Relaxed structures: BaB2TiO6

A uniaxial stress strained BaB2TiO6 along [0001]. Positive strain is tensile. The atoms and the rest of the lattice relaxed, so that the only stress is the imposed one.

BaB2TiO6 (R-3), relaxed in PBEsol (VASP):
{"group": "R-3", "cell": {"a": 5.028, "c": 16.303}, "sites": [["B", "6c", 0, 0, 0.2343], ["Ba", "3a", 0, 0, 0], ["O", "18f", 0.0231, 0.4602, 0.9038], ["Ti", "3b", 0, 0, 0.5]]}

BaB2TiO6 (R-3), +1% uniaxial strain along [0001], relaxed in PBEsol (VASP):
{"group": "R-3", "cell": {"a": 5.018, "c": 16.466}, "sites": [["B", "6c", 0, 0, 0.2337], ["Ba", "3a", 0, 0, 0], ["O", "18f", 0.0231, 0.566, 0.9033], ["Ti", "3b", 0, 0, 0.5]]}

BaB2TiO6 (R-3), +2% uniaxial strain along [0001], relaxed in PBEsol (VASP):
{"group": "R-3", "cell": {"a": 5.008, "c": 16.629}, "sites": [["B", "6c", 0, 0, 0.2331], ["Ba", "3a", 0, 0, 0], ["O", "18f", 0.0231, 0.4541, 0.9028], ["Ti", "3b", 0, 0, 0.5]]}

BaB2TiO6 (R-3), +3% uniaxial strain along [0001], relaxed in PBEsol (VASP):
{"group": "R-3", "cell": {"a": 4.997, "c": 16.792}, "sites": [["B", "6c", 0, 0, 0.2325], ["Ba", "3a", 0, 0, 0], ["O", "18f", 0.0231, 0.4513, 0.9023], ["Ti", "3b", 0, 0, 0.5]]}

BaB2TiO6 (R-3), +3% uniaxial strain along [0001], other dimensions held, relaxed in PBEsol (VASP):
{"group": "R-3", "cell": {"a": 5.028, "c": 16.792}, "sites": [["B", "6c", 0, 0, 0.2324], ["Ba", "3a", 0, 0, 0], ["O", "18f", 0.0237, 0.5689, 0.9021], ["Ti", "3b", 0, 0, 0.5]]}
